Relaxed structures: MgZnO2

In MgZnO2, one Mg atom in 9 (site 1 of 3) was replaced by Li, Cu or Y. All runs used one cell of 36 atoms, in which the atoms and the lattice relaxed.

Li substituting for Mg (site 1 of 3) in MgZnO2 (P3m1), 1 in 9, spin-polarized, relaxed in PBEsol (VASP):
{"group": "P31m", "cell": {"a": 5.63, "c": 15.429}, "sites": [["Li", "1a", 0, 0, 0.0008], ["Mg", "1a", 0, 0, 0.6705], ["Mg", "2b", "1/3", "2/3", 0.0011], ["Mg", "2b", "1/3", "2/3", 0.6703], ["Mg", "3c", 0, 0.3335, 0.5038], ["O", "1a", 0, 0, 0.2071], ["O", "1a", 0, 0, 0.5413], ["O", "1a", 0, 0, 0.8704], ["O", "2b", "1/3", "2/3", 0.2055], ["O", "2b", "1/3", "2/3", 0.5414], ["O", "2b", "1/3", "2/3", 0.8708], ["O", "3c", 0, 0.3337, 0.7051], ["O", "3c", 0, 0.334, 0.3744], ["O", "3c", 0, 0.3361, 0.0374], ["Zn", "1a", 0, 0, 0.3346], ["Zn", "2b", "1/3", "2/3", 0.3331], ["Zn", "3c", 0, 0.3294, 0.8344], ["Zn", "3c", 0, 0.3299, 0.1612]]}

Cu substituting for Mg (site 1 of 3) in MgZnO2 (P3m1), 1 in 9, spin-polarized, relaxed in PBEsol (VASP):
{"group": "P31m", "cell": {"a": 5.648, "c": 15.432}, "sites": [["Cu", "1a", 0, 0, 0], ["Mg", "1a", 0, 0, 0.6684], ["Mg", "2b", "1/3", "2/3", 0.0008], ["Mg", "2b", "1/3", "2/3", 0.6697], ["Mg", "3c", 0, 0.334, 0.5023], ["O", "1a", 0, 0, 0.2062], ["O", "1a", 0, 0, 0.5404], ["O", "1a", 0, 0, 0.8739], ["O", "2b", "1/3", "2/3", 0.2042], ["O", "2b", "1/3", "2/3", 0.5414], ["O", "2b", "1/3", "2/3", 0.8721], ["O", "3c", 0, 0.3321, 0.7053], ["O", "3c", 0, 0.3342, 0.3737], ["O", "3c", 0, 0.3368, 0.0374], ["Zn", "1a", 0, 0, 0.3346], ["Zn", "2b", "1/3", "2/3", 0.3329], ["Zn", "3c", 0, 0.3308, 0.1652], ["Zn", "3c", 0, 0.3342, 0.8336]]}

Y substituting for Mg (site 1 of 3) in MgZnO2 (P3m1), 1 in 9, relaxed in PBEsol (VASP):
{"group": "P31m", "cell": {"a": 5.756, "c": 15.315}, "sites": [["Mg", "1a", 0, 0, 0.6677], ["Mg", "2b", "1/3", "2/3", 0.668], ["Mg", "2b", "1/3", "2/3", 0.9966], ["Mg", "3c", 0, 0.3314, 0.5026], ["O", "1a", 0, 0, 0.1876], ["O", "1a", 0, 0, 0.5391], ["O", "1a", 0, 0, 0.8747], ["O", "2b", "1/3", "2/3", 0.2091], ["O", "2b", "1/3", "2/3", 0.538], ["O", "2b", "1/3", "2/3", 0.868], ["O", "3c", 0, 0.3278, 0.3718], ["O", "3c", 0, 0.3324, 0.7011], ["O", "3c", 0, 0.367, 0.0394], ["Y", "1a", 0, 0, 0.0193], ["Zn", "1a", 0, 0, 0.3303], ["Zn", "2b", "1/3", "2/3", 0.3403], ["Zn", "3c", 0, 0.3333, 0.8302], ["Zn", "3c", 0, 0.3493, 0.1748]]}
